Relaxed structures: BiSbOS2

In BiSbOS2, every Bi atom was replaced by Ga, As or Y. Each began in the structure of BiSbOS2, and the atoms and the lattice relaxed within its symmetry.

BiSbOS2 (P4/nmm), relaxed in HSE06+D3(BJ) (our DFT code):
{"group": "P4/nmm", "origin": 2, "cell": {"a": 3.85, "c": 13.444}, "sites": [["Bi", "2c", 0.25, 0.25, 0.9058], ["O", "2a", 0.25, 0.75, 0], ["S", "2c", 0.25, 0.25, 0.1926], ["S", "2c", 0.25, 0.25, 0.6148], ["Sb", "2c", 0.25, 0.25, 0.3693]]}

BiSbOS2 (P4/nmm), relaxed in LDA (CP2K):
{"group": "P4/nmm", "origin": 2, "cell": {"a": 3.877, "c": 13.455}, "sites": [["Bi", "2c", 0.25, 0.25, 0.9044], ["O", "2a", 0.25, 0.75, 0], ["S", "2c", 0.25, 0.25, 0.1922], ["S", "2c", 0.25, 0.25, 0.6104], ["Sb", "2c", 0.25, 0.25, 0.3714]]}

GaSbOS2 (P4/nmm), unstable to distortion according to a learned potential, relaxed in rVV10 (our DFT code):
{"group": "P4/nmm", "origin": 2, "cell": {"a": 3.752, "c": 13.917}, "sites": [["Ga", "2c", 0.25, 0.25, 0.9352], ["O", "2a", 0.25, 0.75, 0], ["S", "2c", 0.25, 0.25, 0.1787], ["S", "2c", 0.25, 0.25, 0.6077], ["Sb", "2c", 0.25, 0.25, 0.3532]]}

GaSbOS2 (P4/nmm), unstable to distortion according to a learned potential, relaxed in HSE06+D3(BJ) (our DFT code):
{"group": "P4/nmm", "origin": 2, "cell": {"a": 3.636, "c": 13.343}, "sites": [["Ga", "2c", 0.25, 0.25, 0.9342], ["O", "2a", 0.25, 0.75, 0], ["S", "2c", 0.25, 0.25, 0.1782], ["S", "2c", 0.25, 0.25, 0.6103], ["Sb", "2c", 0.25, 0.25, 0.3559]]}

AsSbOS2 (P4/nmm), unstable to distortion according to a learned potential, relaxed in rVV10 (our DFT code):
{"group": "P4/nmm", "origin": 2, "cell": {"a": 3.798, "c": 13.723}, "sites": [["As", "2c", 0.25, 0.25, 0.9192], ["O", "2a", 0.25, 0.75, 0], ["S", "2c", 0.25, 0.25, 0.18], ["S", "2c", 0.25, 0.25, 0.6116], ["Sb", "2c", 0.25, 0.25, 0.3587]]}

AsSbOS2 (P4/nmm), unstable to distortion according to a learned potential, relaxed in HSE06+D3(BJ) (our DFT code):
{"group": "P4/nmm", "origin": 2, "cell": {"a": 3.681, "c": 13.16}, "sites": [["As", "2c", 0.25, 0.25, 0.9181], ["O", "2a", 0.25, 0.75, 0], ["S", "2c", 0.25, 0.25, 0.1793], ["S", "2c", 0.25, 0.25, 0.6144], ["Sb", "2c", 0.25, 0.25, 0.3605]]}

YSbOS2 (P4/nmm), relaxed in rVV10 (our DFT code):
{"group": "P4/nmm", "origin": 2, "cell": {"a": 3.901, "c": 13.856}, "sites": [["O", "2a", 0.25, 0.75, 0], ["S", "2c", 0.25, 0.25, 0.1873], ["S", "2c", 0.25, 0.25, 0.6128], ["Sb", "2c", 0.25, 0.25, 0.3639], ["Y", "2c", 0.25, 0.25, 0.9176]]}

YSbOS2 (P4/nmm), relaxed in HSE06+D3(BJ) (our DFT code):
{"group": "P4/nmm", "origin": 2, "cell": {"a": 3.807, "c": 13.428}, "sites": [["O", "2a", 0.25, 0.75, 0], ["S", "2c", 0.25, 0.25, 0.1891], ["S", "2c", 0.25, 0.25, 0.6155], ["Sb", "2c", 0.25, 0.25, 0.3664], ["Y", "2c", 0.25, 0.25, 0.9158]]}

YSbOS2 (P4/nmm), relaxed in LDA (CP2K):
{"group": "P4/nmm", "origin": 2, "cell": {"a": 3.802, "c": 13.401}, "sites": [["O", "2a", 0.25, 0.75, 0], ["S", "2c", 0.25, 0.25, 0.186], ["S", "2c", 0.25, 0.25, 0.6109], ["Sb", "2c", 0.25, 0.25, 0.366], ["Y", "2c", 0.25, 0.25, 0.9161]]}

YSbOS2 (P4/nmm), held on the lattice of BiSbOS2, relaxed in r2SCAN+D3(BJ) (our DFT code):
{"group": "P4/nmm", "origin": 2, "cell": {"a": 3.89, "c": 13.703}, "sites": [["O", "2a", 0.25, 0.75, 0], ["S", "2c", 0.25, 0.25, 0.1868], ["S", "2c", 0.25, 0.25, 0.619], ["Sb", "2c", 0.25, 0.25, 0.3619], ["Y", "2c", 0.25, 0.25, 0.9183]]}

YSbOS2 (P4/nmm), held on the lattice of BiSbOS2, relaxed in rVV10 (our DFT code):
{"group": "P4/nmm", "origin": 2, "cell": {"a": 3.963, "c": 13.911}, "sites": [["O", "2a", 0.25, 0.75, 0], ["S", "2c", 0.25, 0.25, 0.1862], ["S", "2c", 0.25, 0.25, 0.615], ["Sb", "2c", 0.25, 0.25, 0.3623], ["Y", "2c", 0.25, 0.25, 0.9194]]}

YSbOS2 (P4/nmm), held on the lattice of BiSbOS2, relaxed in HSE06+D3(BJ) (our DFT code):
{"group": "P4/nmm", "origin": 2, "cell": {"a": 3.851, "c": 13.443}, "sites": [["O", "2a", 0.25, 0.75, 0], ["S", "2c", 0.25, 0.25, 0.1882], ["S", "2c", 0.25, 0.25, 0.6172], ["Sb", "2c", 0.25, 0.25, 0.3654], ["Y", "2c", 0.25, 0.25, 0.9169]]}
